Relaxed structures: In2Ga3AlAs6

Biaxial strain was applied to In2Ga3AlAs6 in the (001) plane. Positive strain is tensile. Indices refer to the conventional cell of the ordered crystal (C222). On the tetragonal axes of the simpler crystal in which Al and In aren't told apart, (001) is of the type {001}. The atoms and the rest of the lattice relaxed, so that the only stress is the imposed one.

In2Ga3AlAs6 (C222), relaxed in HSE06 (VASP):
{"group": "C222", "cell": {"a": 5.808, "b": 17.428, "c": 5.831}, "sites": [["Al", "2d", 0, 0, 0.5], ["As", "4k", 0.25, 0.25, 0.2258], ["As", "8l", 0.2398, 0.0792, 0.7564], ["Ga", "2b", 0, 0.5, 0], ["Ga", "4g", 0, 0.1638, 0], ["In", "4h", 0, 0.3338, 0.5]]}

In2Ga3AlAs6 (C222), relaxed in PBEsol (VASP):
{"group": "C222", "cell": {"a": 5.799, "b": 17.383, "c": 5.825}, "sites": [["Al", "2d", 0, 0, 0.5], ["As", "4k", 0.25, 0.25, 0.225], ["As", "8l", 0.2402, 0.0792, 0.7572], ["Ga", "2b", 0, 0.5, 0], ["Ga", "4g", 0, 0.1637, 0], ["In", "4h", 0, 0.3337, 0.5]]}

In2Ga3AlAs6 (C222), relaxed in r2SCAN (VASP):
{"group": "C222", "cell": {"a": 5.807, "b": 17.415, "c": 5.834}, "sites": [["Al", "2d", 0, 0, 0.5], ["As", "4k", 0.25, 0.25, 0.2248], ["As", "8l", 0.2396, 0.0791, 0.7567], ["Ga", "2b", 0, 0.5, 0], ["Ga", "4g", 0, 0.1637, 0], ["In", "4h", 0, 0.3338, 0.5]]}

In2Ga3AlAs6 (C222), relaxed in TM (VASP):
{"group": "C222", "cell": {"a": 5.786, "b": 17.323, "c": 5.808}, "sites": [["Al", "2d", 0, 0, 0.5], ["As", "4k", 0.25, 0.25, 0.2242], ["As", "8l", 0.2392, 0.079, 0.7572], ["Ga", "2b", 0, 0.5, 0], ["Ga", "4g", 0, 0.1639, 0], ["In", "4h", 0, 0.3339, 0.5]]}

In2Ga3AlAs6 (C222), -1.5% biaxial strain in the (001) plane, relaxed in HSE06 (VASP):
{"group": "C222", "cell": {"a": 5.721, "b": 17.167, "c": 5.915}, "sites": [["Al", "2d", 0, 0, 0.5], ["As", "4k", 0.25, 0.25, 0.2257], ["As", "8l", 0.2397, 0.0791, 0.7565], ["Ga", "2b", 0, 0.5, 0], ["Ga", "4g", 0, 0.1636, 0], ["In", "4h", 0, 0.3338, 0.5]]}

In2Ga3AlAs6 (C222), -1.5% biaxial strain in the (001) plane, relaxed in PBEsol (VASP):
{"group": "C222", "cell": {"a": 5.712, "b": 17.123, "c": 5.91}, "sites": [["Al", "2d", 0, 0, 0.5], ["As", "4k", 0.25, 0.25, 0.2249], ["As", "8l", 0.24, 0.0791, 0.7573], ["Ga", "2b", 0, 0.5, 0], ["Ga", "4g", 0, 0.1636, 0], ["In", "4h", 0, 0.3336, 0.5]]}

In2Ga3AlAs6 (C222), -1.5% biaxial strain in the (001) plane, relaxed in r2SCAN (VASP):
{"group": "C222", "cell": {"a": 5.72, "b": 17.153, "c": 5.914}, "sites": [["Al", "2d", 0, 0, 0.5], ["As", "4k", 0.25, 0.25, 0.2247], ["As", "8l", 0.2393, 0.079, 0.757], ["Ga", "2b", 0, 0.5, 0], ["Ga", "4g", 0, 0.1636, 0], ["In", "4h", 0, 0.3337, 0.5]]}

In2Ga3AlAs6 (C222), -1.5% biaxial strain in the (001) plane, relaxed in TM (VASP):
{"group": "C222", "cell": {"a": 5.701, "b": 17.06, "c": 5.905}, "sites": [["Al", "2d", 0, 0, 0.5], ["As", "4k", 0.25, 0.25, 0.2248], ["As", "8l", 0.239, 0.079, 0.7575], ["Ga", "2b", 0, 0.5, 0], ["Ga", "4g", 0, 0.1642, 0], ["In", "4h", 0, 0.3338, 0.5]]}

In2Ga3AlAs6 (C222), +1.5% biaxial strain in the (001) plane, relaxed in HSE06 (VASP):
{"group": "C222", "cell": {"a": 5.895, "b": 17.69, "c": 5.747}, "sites": [["Al", "2d", 0, 0, 0.5], ["As", "4k", 0.25, 0.25, 0.2259], ["As", "8l", 0.2399, 0.0793, 0.7562], ["Ga", "2b", 0, 0.5, 0], ["Ga", "4g", 0, 0.1639, 0], ["In", "4h", 0, 0.3339, 0.5]]}

In2Ga3AlAs6 (C222), +1.5% biaxial strain in the (001) plane, relaxed in PBEsol (VASP):
{"group": "C222", "cell": {"a": 5.886, "b": 17.644, "c": 5.738}, "sites": [["Al", "2d", 0, 0, 0.5], ["As", "4k", 0.25, 0.25, 0.225], ["As", "8l", 0.2403, 0.0793, 0.757], ["Ga", "2b", 0, 0.5, 0], ["Ga", "4g", 0, 0.1638, 0], ["In", "4h", 0, 0.3338, 0.5]]}

In2Ga3AlAs6 (C222), +1.5% biaxial strain in the (001) plane, relaxed in r2SCAN (VASP):
{"group": "C222", "cell": {"a": 5.894, "b": 17.676, "c": 5.75}, "sites": [["Al", "2d", 0, 0, 0.5], ["As", "4k", 0.25, 0.25, 0.2248], ["As", "8l", 0.2397, 0.0791, 0.7564], ["Ga", "2b", 0, 0.5, 0], ["Ga", "4g", 0, 0.1637, 0], ["In", "4h", 0, 0.3338, 0.5]]}

In2Ga3AlAs6 (C222), +1.5% biaxial strain in the (001) plane, relaxed in TM (VASP):
{"group": "C222", "cell": {"a": 5.875, "b": 17.58, "c": 5.718}, "sites": [["Al", "2d", 0, 0, 0.5], ["As", "4k", 0.25, 0.25, 0.2229], ["As", "8l", 0.2399, 0.079, 0.7564], ["Ga", "2b", 0, 0.5, 0], ["Ga", "4g", 0, 0.1633, 0], ["In", "4h", 0, 0.3335, 0.5]]}

In2Ga3AlAs6 (C222), +3% biaxial strain in the (001) plane, relaxed in HSE06 (VASP):
{"group": "C222", "cell": {"a": 5.982, "b": 17.951, "c": 5.663}, "sites": [["Al", "2d", 0, 0, 0.5], ["As", "4k", 0.25, 0.25, 0.226], ["As", "8l", 0.24, 0.0794, 0.756], ["Ga", "2b", 0, 0.5, 0], ["Ga", "4g", 0, 0.164, 0], ["In", "4h", 0, 0.334, 0.5]]}

In2Ga3AlAs6 (C222), +3% biaxial strain in the (001) plane, relaxed in PBEsol (VASP):
{"group": "C222", "cell": {"a": 5.973, "b": 17.905, "c": 5.65}, "sites": [["Al", "2d", 0, 0, 0.5], ["As", "4k", 0.25, 0.25, 0.225], ["As", "8l", 0.2405, 0.0794, 0.7568], ["Ga", "2b", 0, 0.5, 0], ["Ga", "4g", 0, 0.164, 0], ["In", "4h", 0, 0.3338, 0.5]]}

In2Ga3AlAs6 (C222), +3% biaxial strain in the (001) plane, relaxed in r2SCAN (VASP):
{"group": "C222", "cell": {"a": 5.981, "b": 17.937, "c": 5.663}, "sites": [["Al", "2d", 0, 0, 0.5], ["As", "4k", 0.25, 0.25, 0.2252], ["As", "8l", 0.2397, 0.0792, 0.7564], ["Ga", "2b", 0, 0.5, 0], ["Ga", "4g", 0, 0.1641, 0], ["In", "4h", 0, 0.334, 0.5]]}

In2Ga3AlAs6 (C222), +3% biaxial strain in the (001) plane, relaxed in TM (VASP):
{"group": "C222", "cell": {"a": 5.962, "b": 17.839, "c": 5.62}, "sites": [["Al", "2d", 0, 0, 0.5], ["As", "4k", 0.25, 0.25, 0.2227], ["As", "8l", 0.2401, 0.079, 0.7562], ["Ga", "2b", 0, 0.5, 0], ["Ga", "4g", 0, 0.1632, 0], ["In", "4h", 0, 0.3337, 0.5]]}

In2Ga3AlAs6 (C222), +3% biaxial strain in the (001) plane, other dimensions held, relaxed in HSE06 (VASP):
{"group": "C222", "cell": {"a": 5.982, "b": 17.951, "c": 5.83}, "sites": [["Al", "2d", 0, 0, 0.5], ["As", "4k", 0.25, 0.25, 0.2271], ["As", "8l", 0.2399, 0.0794, 0.756], ["Ga", "2b", 0, 0.5, 0], ["Ga", "4g", 0, 0.1641, 0], ["In", "4h", 0, 0.3341, 0.5]]}

In2Ga3AlAs6 (C222), +3% biaxial strain in the (001) plane, other dimensions held, relaxed in PBEsol (VASP):
{"group": "C222", "cell": {"a": 5.973, "b": 17.905, "c": 5.825}, "sites": [["Al", "2d", 0, 0, 0.5], ["As", "4k", 0.25, 0.25, 0.2264], ["As", "8l", 0.2402, 0.0794, 0.7568], ["Ga", "2b", 0, 0.5, 0], ["Ga", "4g", 0, 0.1641, 0], ["In", "4h", 0, 0.334, 0.5]]}

In2Ga3AlAs6 (C222), +3% biaxial strain in the (001) plane, other dimensions held, relaxed in r2SCAN (VASP):
{"group": "C222", "cell": {"a": 5.981, "b": 17.937, "c": 5.834}, "sites": [["Al", "2d", 0, 0, 0.5], ["As", "4k", 0.25, 0.25, 0.2262], ["As", "8l", 0.2396, 0.0793, 0.7563], ["Ga", "2b", 0, 0.5, 0], ["Ga", "4g", 0, 0.1641, 0], ["In", "4h", 0, 0.3341, 0.5]]}

In2Ga3AlAs6 (C222), +3% biaxial strain in the (001) plane, other dimensions held, relaxed in TM (VASP):
{"group": "C222", "cell": {"a": 5.962, "b": 17.839, "c": 5.807}, "sites": [["Al", "2d", 0, 0, 0.5], ["As", "4k", 0.25, 0.25, 0.2228], ["As", "8l", 0.2403, 0.0789, 0.7556], ["Ga", "2b", 0, 0.5, 0], ["Ga", "4g", 0, 0.1624, 0], ["In", "4h", 0, 0.3334, 0.5]]}
